Relaxed structures: Cd2SeTe

In Cd2SeTe, one Te atom in 8 was replaced by P or Sb. All runs used one cell of 32 atoms, in which the atoms and the lattice relaxed.

Cd2SeTe (P-4m2), relaxed in LDA (GPAW):
{"group": "P-4m2", "cell": {"a": 4.385, "c": 6.176}, "sites": [["Cd", "2g", 0, 0.5, 0.2331], ["Se", "1a", 0, 0, 0], ["Te", "1c", 0.5, 0.5, 0.5]]}

P substituting for Te in Cd2SeTe (P-4m2), 1 in 8, relaxed in LDA (GPAW):
{"group": "I-42m", "cell": {"a": 12.312, "c": 12.264}, "sites": [["Cd", "8i", 0.1126, 0.1126, 0.38], ["Cd", "8i", 0.1257, 0.1257, 0.8645], ["Cd", "16j", 0.1253, 0.3732, 0.1349], ["P", "2b", 0, 0, 0.5], ["Se", "16j", 0.0017, 0.2476, 0.2535], ["Te", "2a", 0, 0, 0], ["Te", "4c", 0, 0.5, 0], ["Te", "8i", 0.2481, 0.2481, 0.4978]]}

Sb substituting for Te in Cd2SeTe (P-4m2), 1 in 8, relaxed in LDA (GPAW):
{"group": "I-42m", "cell": {"a": 12.375, "c": 12.382}, "sites": [["Cd", "8i", 0.1214, 0.1214, 0.8671], ["Cd", "8i", 0.1254, 0.1254, 0.3663], ["Cd", "16j", 0.1244, 0.3739, 0.1331], ["Sb", "2a", 0, 0, 0], ["Se", "16j", 0.0006, 0.2505, 0.7489], ["Te", "2b", 0, 0, 0.5], ["Te", "4c", 0, 0.5, 0], ["Te", "8i", 0.249, 0.249, 0.9991]]}
